Ta3NbNi2Si4 (Cm)

Ta3NbNi2Si4 was modelled from Nb2NiSi2 (Immm) by replacing 75% of the Nb by Ta in an ordered pattern.

The geometry is from r2SCAN (our DFT code, 500 eV cutoff) under symmetry constraints. Single-point runs followed with RPA@r2SCAN (VASP). Values from the machine-learned potential MACE-MPA-0 follow a separate relaxation.

Computing times, on virtual CPUs of a shared AMD EPYC server
Method | k-points | One run
r2SCAN (our DFT code) | 7×7×7 | 2.5 min on 1 CPU
r2SCAN+rVV10 (our DFT code) | 7×7×7 | 1.9 min on 1 CPU
RPA@r2SCAN (VASP) | n/a | not given
MACE-MPA-0 | n/a | under 1 s on 1 CPU
One run is the wall time to compute the 10-atom cell from scratch, at fixed geometry with those k-points, plus any analysis of its bands, orbitals and charges, which differs between methods. The RPA's time for a cell covers about twenty starts of its program, on the primitive cell and several k-meshes, which count as one run.

The properties listed below are for a state with no moment on Ni. The RPA's numerical error is about 5 meV per atom in a crystal with a clear gap and 15 in one without, or at times three times that, so it doesn't resolve smaller differences. Its formation energies count from magnetic elements whose own energies can be 0.1 to 0.2 eV per atom off. The density of states is a broadened average over interpolated bands, and can be 20% or more from the value at the Fermi level itself.

Property | r2SCAN | RPA@r2SCAN | MACE-MPA-0
Formation energy (eV/atom) | −0.714 | −0.626 | −0.660
Volume per atom (Å³) | 13.98 | n/a | 14.02
Bulk modulus (GPa) | 229 | n/a | 229
Density of states within 0.4 eV of E_F (states/eV per atom) | 0.28 | n/a | n/a
Shear modulus (GPa) | 142 | n/a | 133
Debye temperature from elasticity (K) | 509 | n/a | 494

It has no band gap in r2SCAN.

At 0 K, PBEsol in our DFT code finds no imaginary vibration at the zone centre. In RPA@r2SCAN (VASP), at the r2SCAN geometry, this crystal's energy of mixing from Nb2NiSi2 and Ta2NiSi2 in the Immm structure is 7.1 meV/atom. Between two structures, the frozen 4f shell of Ta can add up to 5 meV per atom for each 1% by which their volumes differ.

The crystal is monoclinic, Cm (No. 8), with a = 8.498 Å, b = 5.021 Å, c = 7.243 Å, β = 115.2°. Its sites are Si 4b (0.500, 0.236, 0.000), 4b (0.000, 0.264, 0.500); Ni 2a (0.000, 0, 0.250), 2a (0.000, 0, 0.750); Ta 2a (0.300, 0, 0.151), 2a (0.299, 0, 0.649), 2a (0.700, 0, 0.350); Nb 2a (0.700, 0, 0.850).